Relaxed structures from a DFT study of Mo on Nb's site in LiNbO3 (R3c)

They can include metastable forms and reference structures, such as a clean host or a free molecule. Learned potentials proposed many of the starting structures, and made any amorphous part.

A periodic cell (Li16MoNb15O48, charge -1, net moment 2 μB), relaxed in DD-RSH-CAM:
80
Lattice="-5.1376 -8.8986 0 -10.2753 0 0 -5.1376 -2.9662 -9.2559" pbc="T T T"
Nb -17.947 -10.354 -8.562
Nb -12.849 -10.377 -8.549
Nb -15.418 -5.937 -8.547
Nb -10.27 -5.928 -8.533
O -14.467 -10.616 -7.667
O -9.276 -10.56 -7.666
O -12.238 -8.864 -7.669
O -17.336 -8.84 -7.675
O -14.406 -7.224 -7.667
O -9.274 -7.228 -7.66
O -11.897 -6.162 -7.661
O -6.767 -6.165 -7.675
O -14.823 -4.422 -7.656
O -9.65 -4.422 -7.651
O -11.818 -2.763 -7.683
O -6.7 -2.766 -7.656
Li -15.409 -8.902 -6.962
Li -10.267 -8.918 -6.937
Li -7.668 -4.452 -6.924
Li -12.861 -4.415 -6.926
Mo -5.12 -2.921 -6.319
Nb -12.847 -7.411 -6.225
Nb -7.713 -7.42 -6.223
Nb -10.276 -2.967 -6.223
O -16.035 -10.342 -5.353
O -13.859 -8.71 -5.354
O -8.706 -8.722 -5.358
O -11.233 -7.64 -5.352
O -8.338 -5.92 -5.356
O -11.293 -4.256 -5.365
O -10.904 -10.326 -5.317
O -16.365 -7.639 -5.338
O -13.474 -5.911 -5.349
O -6.215 -4.289 -5.256
O -13.782 -3.236 -5.336
O -8.678 -3.181 -5.325
Li -5.143 -5.892 -4.654
Li -12.863 -1.507 -4.676
Li -7.681 -1.502 -4.652
Li -10.262 -5.917 -4.6
Nb -7.604 -4.448 -3.953
Nb -15.411 -8.895 -3.915
Nb -10.303 -8.95 -3.939
Nb -12.881 -4.416 -3.935
O -9.683 -7.411 -3.053
O -11.852 -5.725 -3.057
O -9.339 -4.729 -3.054
O -11.916 -9.137 -3.024
O -6.76 -9.129 -3.033
O -14.797 -7.389 -3.027
O -6.704 -5.77 -2.987
O -4.206 -4.685 -3.022
O -12.235 -2.923 -3.031
O -7.106 -2.935 -2.996
O -9.279 -1.291 -3.027
O -4.132 -1.303 -3.028
Li -10.245 -3.015 -2.375
Li -12.807 -7.393 -2.329
Li -7.735 -7.422 -2.347
Li -5.14 -2.971 -2.332
Nb -10.251 -5.9 -1.667
Nb -5.145 -5.935 -1.593
Nb -7.709 -1.474 -1.593
Nb -2.568 -1.484 -1.604
O -11.296 -7.202 -0.764
O -13.466 -8.862 -0.717
O -8.319 -8.866 -0.724
O -6.132 -7.237 -0.703
O -8.656 -6.181 -0.725
O -13.792 -6.149 -0.721
O -10.875 -4.406 -0.74
O -5.753 -4.417 -0.711
O -8.721 -2.767 -0.712
O -3.583 -2.772 -0.721
O -11.232 -1.702 -0.708
O -6.092 -1.711 -0.705
Li -15.402 -8.89 -0.025
Li -10.288 -8.857 -0.031
Li -12.818 -4.452 -0.026
Li -7.712 -4.452 -0.021

A periodic cell (Li16MoNb15O48, charge -2, net moment 3 μB), relaxed in DD-RSH-CAM:
80
Lattice="-5.1376 -8.8986 0 -10.2753 0 0 -5.1376 -2.9662 -9.2559" pbc="T T T"
Nb -17.95 -10.36 -8.563
Nb -12.875 -10.363 -8.56
Nb -15.406 -5.966 -8.558
Nb -10.274 -5.931 -8.526
O -14.5 -10.6 -7.672
O -9.283 -10.56 -7.696
O -12.236 -8.859 -7.67
O -17.339 -8.843 -7.669
O -14.403 -7.258 -7.667
O -9.282 -7.231 -7.651
O -11.899 -6.154 -7.657
O -6.764 -6.171 -7.679
O -14.775 -4.483 -7.683
O -9.647 -4.421 -7.653
O -11.828 -2.771 -7.67
O -6.771 -2.761 -7.688
Li -15.412 -8.905 -6.976
Li -10.288 -8.945 -6.916
Li -7.663 -4.451 -6.939
Li -12.871 -4.409 -6.909
Mo -5.136 -2.964 -6.384
Nb -12.846 -7.408 -6.22
Nb -7.71 -7.417 -6.221
Nb -10.271 -2.967 -6.221
O -8.343 -5.918 -5.358
O -11.252 -4.27 -5.356
O -16.036 -10.345 -5.343
O -10.903 -10.239 -5.27
O -13.852 -8.716 -5.342
O -8.688 -8.715 -5.347
O -16.359 -7.637 -5.336
O -11.235 -7.606 -5.347
O -13.483 -5.917 -5.345
O -6.227 -4.316 -5.259
O -13.693 -3.233 -5.263
O -8.665 -3.162 -5.335
Li -12.799 -10.395 -4.673
Li -5.138 -5.886 -4.652
Li -2.598 -1.508 -4.666
Li -10.276 -5.934 -4.583
Nb -10.327 -8.992 -3.956
Nb -12.897 -4.355 -3.957
Nb -7.597 -4.445 -3.961
Nb -15.412 -8.897 -3.913
O -9.68 -7.384 -3.059
O -11.831 -5.725 -3.055
O -9.324 -4.702 -3.06
O -11.925 -9.117 -2.989
O -6.758 -9.12 -3.028
O -14.792 -7.39 -3.025
O -6.701 -5.767 -2.984
O -4.204 -4.683 -3.012
O -12.203 -2.919 -2.984
O -7.09 -2.923 -3.005
O -9.285 -1.294 -3.021
O -4.127 -1.303 -3.008
Li -12.799 -7.366 -2.353
Li -10.243 -3.031 -2.358
Li -7.773 -7.409 -2.349
Li -5.137 -2.97 -2.339
Nb -10.276 -5.928 -1.724
Nb -5.144 -5.934 -1.594
Nb -7.708 -1.475 -1.594
Nb -2.564 -1.482 -1.592
O -11.305 -7.209 -0.756
O -10.867 -4.409 -0.753
O -13.476 -8.876 -0.707
O -8.336 -8.863 -0.73
O -6.129 -7.233 -0.707
O -8.663 -6.185 -0.747
O -13.789 -6.145 -0.723
O -5.753 -4.415 -0.706
O -8.714 -2.785 -0.73
O -3.579 -2.773 -0.707
O -11.231 -1.685 -0.697
O -6.093 -1.712 -0.699
Li -15.413 -8.896 -0.021
Li -10.292 -8.849 -0.032
Li -12.793 -4.454 -0.04
Li -7.728 -4.481 -0.036
